Orthorhombic AgRhCo from first principles

This crystal was derived from RuIrCo (Pmm2; itself made from Ir by substitution) by replacing Ir by Rh, then replacing Ru by Ag.

Structure relaxed by PBEsol in the program VASP. Also run on that structure: r2SCAN (VASP) and TM (VASP). Relaxed separately: the machine-learned potential PET-OMat-S.

Computing times, on virtual CPUs of a shared Intel Xeon server
Method | k-points | One run
PBEsol (VASP) | 14×10×5 | not given
r2SCAN (VASP) | 14×10×5 | not given
TM (VASP) | 14×10×5 | not given
PET-OMat-S | n/a | under 1 s on 1 CPU
PBEsol+DMFT (w2dynamics) | 14×10×4 | 14 min on 16 CPUs
One run is the wall time to compute the 6-atom cell from scratch, at fixed geometry with those k-points, plus any analysis of its bands, orbitals and charges, which differs between methods. DMFT's k-points and times are for primitive cells, which can have fewer atoms, and one run covers its bands and all the iterations of its loop.

TM is Tao and Mo's meta-GGA, which comes from an expansion of the density matrix. The density of states is a broadened average over interpolated bands, and can be 20% or more from the value at the Fermi level itself. The spins were started parallel, and another order may lie lower.

Orthorhombic, Pmm2 (No. 25), with a = 2.697 Å, b = 3.553 Å, c = 8.616 Å
Co 1d (1/2, 1/2, 0.201), 1d (1/2, 1/2, 0.491)
Ag 1a (0, 0, 0.017), 1d (1/2, 1/2, 0.823)
Rh 1a (0, 0, 0.334), 1a (0, 0, 0.634)

Property | Method and value
Formation energy (eV/atom) | PBEsol gives 0.216, PET-OMat-S gives 0.192
Spin moment per atom (μB) | PBEsol gives 0.81, r2SCAN gives 0.99, TM gives 0.89
Volume per atom (Å³) | PBEsol gives 13.76, PET-OMat-S gives 14.58
Bulk modulus (GPa) | PET-OMat-S gives 122
Density of states within 0.4 eV of E_F (states/eV per atom) | PBEsol gives 1.14, r2SCAN gives 0.78, TM gives 1.01

It has no band gap in PBEsol, and the states at the Fermi level are mainly Co d and Rh d. Dynamical mean-field theory (PBEsol+DMFT in w2dynamics; U = 7.3 eV and J = 0.88 eV on Co d; U = 4.5 eV and J = 0.67 eV on Rh d) describes the paramagnet at 600 K. Such results depend on U and J. The paramagnet is a metal whose quasiparticles are damped, so its mass enhancement is rough. It has a mass enhancement of 2.4 and unscreened d moments of up to 1.2 μB.

At 0 K, PET-OMat-S finds it unstable, with imaginary vibration in a supercell of 48 atoms (down to 38i cm⁻¹). In PBEsol it is unstable against its elements.